Magnetic moments of Ca2GdGaAs3 (Pnma)

The starting structure is that of Ca3GaAs3 (Pnma), with the Ca on one of its sites replaced by Gd.

Method
VASP relaxed the atoms and the lattice in PBE+U, with PBE PAW potentials (Ca_pv, Ga_d, As, Gd), a 520 eV cutoff, Gaussian smearing of 0.1 eV, U = 6 eV on Gd f and 2×6×2 k-points along the computed cell's own vectors. The spins are collinear and spin–orbit coupling is left out, so no moment has an orbital part. An atom's moment is the part within a sphere round it, so the atoms' moments needn't add up to the cell's. In a test, a search of spin orders like the one below ended with antiparallel spins for three in four known antiferromagnets, and with parallel ones for seven in eight ferromagnets.

Computing times, on virtual CPUs of a shared Intel Xeon server
Method | k-points | Work | Runs | Total CPU time
PBE+U (VASP) | 2×6×2 | 1 cell of 28 atoms, relaxed | 13 | 65 h
A total includes any relaxation, mostly from another method's geometry, and further runs for band edges, spin states, other properties or references, whose cells and meshes can differ.

The PBE+U formation energy is against the pure elements, each relaxed by the same method, and has no fitted corrections. In a test on known compounds, such values lay typically 0.05 eV per atom from measured enthalpies, and over 0.18 in one case of ten. It doesn't show whether the crystal is stable against other compounds.

Structure
The crystal is orthorhombic, Pnma (No. 62), with a = 12.776 Å, b = 4.195 Å, c = 13.127 Å. These and the sites are of the conventional cell, and the computed one has 28 atoms.

Element | Site | Position | Spin moment in PBE+U (μB)
Ca | 4c | 0.0718, 1/4, 0.1108 | 0.02
Ca | 4c | 0.3650, 1/4, 0.0104 | 0.05
Ga | 4c | 0.0521, 1/4, 0.6952 | 0.05
As | 4c | 0.0920, 1/4, 0.8853 | −0.03
As | 4c | 0.2460, 1/4, 0.6329 | −0.02
As | 4c | 0.0559, 1/4, 0.3528 | 0.00
Gd | 4c | 0.2758, 1/4, 0.3002 | 7.02

Results
Net spin moment of the 28-atom cell: PBE+U gives 30.86 μB
Formation energy: PBE+U gives −0.976 eV/atom
Volume: PBE+U gives 25.13 Å³ per atom

In PBE+U the state given has parallel spins, and no gap or one of under 0.1 eV. Its spins started with sizes of 7 μB on Gd. The crystal was first relaxed from a start with parallel spins, and two other patterns of signs were then tried at that geometry. The first state is the one given. The nearest other had antiparallel spins that cancel, and lay 6 meV per atom of Gd above it. So small a difference leaves the true order open. The relaxation kept the symmetry of the atoms and their starting spins. Any distortions of under 0.02 Å were then averaged out.